Relaxed structures: MgCu2O3

In MgCu2O3, every Cu atom was replaced by Co or Ni. Each began in the structure of MgCu2O3, and the atoms and the lattice relaxed within its symmetry.

MgCu2O3 (Cmmm), unstable to distortion according to a learned potential, relaxed in PBEsol:
{"group": "Cmmm", "cell": {"a": 3.876, "b": 10.865, "c": 2.925}, "sites": [["Cu", "4j", 0, 0.3307, 0.5], ["Mg", "2a", 0, 0, 0], ["O", "2c", 0, 0.5, 0.5], ["O", "4j", 0, 0.1531, 0.5]]}

MgNi2O3 (Cmmm), held on the lattice of MgCu2O3, spin-polarized, relaxed in PBEsol:
{"group": "Cmmm", "cell": {"a": 3.876, "b": 10.865, "c": 2.925}, "sites": [["Mg", "2a", 0, 0, 0], ["Ni", "4j", 0, 0.3317, 0.5], ["O", "2c", 0, 0.5, 0.5], ["O", "4j", 0, 0.1571, 0.5]]}
